Relaxed structures: CsInBr3

Films of CsInBr3 with (010) faces were cut to different thicknesses. Each has the bulk's composition, and bare surfaces. Indices refer to the conventional cell of the ordered crystal (P-1). The in-plane lattice was held at the bulk's, and all atoms relaxed.

The (010) surface of CsInBr3 (P-1), 7.5 Å film, relaxed in HSE06:
10
Lattice="9.4727 -0.1028 0 -0.8922 6.3229 0 0 0 18.9974" pbc="T T F"
Br 2.938 3.779 6.781
Br 1.091 0.292 7.429
Cs 6.141 5.398 7.441
In 1.472 4.761 8.636
Br 7.279 2.291 8.931
Br 3.533 5.664 10.067
In -0.132 3.297 10.361
Br 1.141 1.443 11.569
Cs 4.671 2.557 11.556
Br 7.874 4.176 12.217

The (010) surface of CsInBr3 (P-1), 7.5 Å film, relaxed in PBEsol:
10
Lattice="9.2562 -0.0004 0 -0.8064 6.0155 0 0 0 18.9974" pbc="T T F"
Br 2.831 3.743 6.667
Cs 6.006 5.223 7.358
Br 0.951 0.493 7.542
In 1.46 4.615 8.647
Br 7.048 2.273 8.991
Br 3.6 5.418 10.006
In -0.068 3.076 10.351
Br 1.248 1.183 11.455
Cs 4.642 2.468 11.639
Br 7.818 3.949 12.33

The (010) surface of CsInBr3 (P-1), 7.5 Å film, relaxed in r2SCAN:
10
Lattice="9.3773 -0.014 0 -0.8258 6.1552 0 0 0 18.9974" pbc="T T F"
Br 2.879 3.767 6.688
Cs 6.089 5.344 7.336
Br 1.015 0.426 7.505
In 1.485 4.685 8.64
Br 7.17 2.32 8.979
Br 3.606 5.532 10.019
In -0.086 3.182 10.357
Br 1.21 1.285 11.492
Cs 4.688 2.509 11.662
Br 7.898 4.086 12.309

The (010) surface of CsInBr3 (P-1), 15.0 Å film, relaxed in HSE06:
20
Lattice="9.4727 -0.1028 0 -0.8922 6.3229 0 0 0 26.4841" pbc="T T F"
Br 2.98 3.692 6.723
Br 1.089 0.163 7.297
Cs 6.114 5.432 7.401
In 1.554 4.739 8.572
Br 7.235 2.346 9.003
Br 3.557 5.696 9.97
In -0.036 3.195 10.248
Br 1.164 1.136 11.229
Cs 4.68 2.573 11.889
Br 8.234 3.835 12.428
Br 4.81 5.854 14.056
Cs 9.256 0.794 14.595
Br 3.299 2.334 15.255
In 4.499 0.274 16.236
Br 0.014 4.096 16.514
Br 6.701 1.021 17.481
In 2.017 5.053 17.912
Cs 6.929 4.258 19.083
Br 3.374 3.307 19.187
Br 0.591 6.1 19.761

The (010) surface of CsInBr3 (P-1), 15.0 Å film, relaxed in PBEsol:
20
Lattice="9.2562 -0.0004 0 -0.8064 6.0155 0 0 0 26.4841" pbc="T T F"
Br 2.83 3.732 6.634
Cs 5.975 5.241 7.387
Br 0.926 0.458 7.499
In 1.509 4.643 8.628
Br 6.998 2.3 9.093
Br 3.59 5.474 9.982
In -0.014 3.018 10.262
Br 1.231 1.002 11.276
Cs 4.601 2.521 11.941
Br 8.058 3.736 12.47
Br 4.789 5.631 14.014
Cs 9.053 0.831 14.543
Br 3.167 2.35 15.208
In 4.411 0.334 16.222
Br 0.002 3.894 16.502
Br 6.656 1.051 17.391
In 2.082 4.724 17.856
Br 3.472 2.894 18.985
Cs 6.872 4.126 19.098
Br 0.762 5.635 19.85

The (010) surface of CsInBr3 (P-1), 15.0 Å film, relaxed in r2SCAN:
20
Lattice="9.3773 -0.014 0 -0.8258 6.1552 0 0 0 26.4841" pbc="T T F"
Br 2.98 3.641 6.707
Cs 6.097 5.402 7.31
Br 1.051 0.29 7.368
In 1.598 4.674 8.609
Br 7.176 2.39 9.036
Br 3.648 5.629 9.941
In 0.019 3.113 10.273
Br 1.217 1.041 11.249
Cs 4.666 2.594 11.895
Br 8.197 3.807 12.478
Br 4.805 5.757 14.006
Cs 9.161 0.814 14.589
Br 3.234 2.382 15.235
In 4.431 0.31 16.211
Br -0.023 3.949 16.543
Br 6.652 1.019 17.449
In 2.026 4.904 17.875
Br 3.399 3.132 19.116
Cs 6.905 4.162 19.174
Br 0.644 5.937 19.777

The (010) surface of CsInBr3 (P-1), 22.5 Å film, relaxed in HSE06:
30
Lattice="9.4727 -0.1028 0 -0.8922 6.3229 0 0 0 33.9708" pbc="T T F"
Br 2.919 3.744 6.603
Br 1.045 0.203 7.259
Cs 6.078 5.429 7.319
In 1.514 4.751 8.492
Br 7.21 2.343 8.929
Br 3.533 5.672 9.895
In -0.058 3.195 10.174
Br 1.145 1.148 11.169
Cs 4.672 2.542 11.8
Br 8.215 3.841 12.354
Br 4.815 5.789 13.983
Cs 9.208 0.786 14.541
Br 3.225 2.204 15.116
In 4.559 0.266 16.171
Br -0.022 4.129 16.599
Br 6.717 1.075 17.372
In 2.136 4.939 17.8
Br 3.47 3.001 18.854
Cs 6.959 4.316 19.429
Br 0.988 5.739 19.988
Br 7.953 1.26 21.617
Cs 2.022 2.663 22.17
Br 5.55 4.056 22.801
In 6.753 2.009 23.797
Br 2.27 5.856 24.076
Br 8.957 2.759 25.041
In 5.181 0.453 25.479
Br 5.649 5.002 26.712
Cs -0.276 6.099 26.652
Br 3.776 1.461 27.368

The (010) surface of CsInBr3 (P-1), 22.5 Å film, relaxed in PBEsol:
30
Lattice="9.2562 -0.0004 0 -0.8064 6.0155 0 0 0 33.9708" pbc="T T F"
Br 2.799 3.735 6.622
Cs 5.954 5.231 7.378
Br 0.901 0.457 7.507
In 1.485 4.636 8.625
Br 6.982 2.292 9.085
Br 3.571 5.467 9.971
In -0.03 3.006 10.262
Br 1.21 0.993 11.284
Cs 4.585 2.513 11.917
Br 8.04 3.726 12.469
Br 4.77 5.622 13.986
Cs 9.011 0.82 14.558
Br 3.104 2.307 15.159
In 4.45 0.369 16.209
Br -0.052 3.905 16.615
Br 6.649 1.123 17.356
In 2.147 4.659 17.762
Br 3.493 2.721 18.812
Cs 6.842 4.208 19.413
Br 1.02 5.421 19.984
Br 7.813 1.302 21.502
Cs 2.011 2.515 22.053
Br 5.386 4.035 22.687
In 6.627 2.022 23.709
Br 2.219 5.577 23.999
Br 8.87 2.735 24.886
In 5.112 0.392 25.346
Br 5.695 4.571 26.464
Cs -0.164 5.812 26.593
Br 3.798 1.293 27.349

The (010) surface of CsInBr3 (P-1), 22.5 Å film, relaxed in r2SCAN:
30
Lattice="9.3773 -0.014 0 -0.8258 6.1552 0 0 0 33.9708" pbc="T T F"
Br 2.898 3.696 6.597
Br 0.993 0.334 7.344
Cs 6.052 5.385 7.254
In 1.543 4.687 8.54
Br 7.139 2.375 8.981
Br 3.609 5.598 9.883
In -0.014 3.111 10.211
Br 1.199 1.057 11.2
Cs 4.656 2.561 11.834
Br 8.169 3.816 12.416
Br 4.818 5.711 13.967
Cs 9.132 0.832 14.543
Br 3.171 2.282 15.13
In 4.508 0.333 16.183
Br -0.017 4.01 16.616
Br 6.693 1.124 17.355
In 2.167 4.801 17.788
Br 3.504 2.852 18.841
Cs 6.92 4.288 19.427
Br 1.032 5.578 20.004
Br 7.884 1.304 21.555
Cs 2.019 2.573 22.137
Br 5.477 4.077 22.771
In 6.69 2.023 23.76
Br 2.24 5.691 24.088
Br 8.914 2.745 24.989
In 5.132 0.447 25.431
Br 5.682 4.8 26.627
Cs -0.202 5.904 26.716
Br 3.777 1.438 27.374
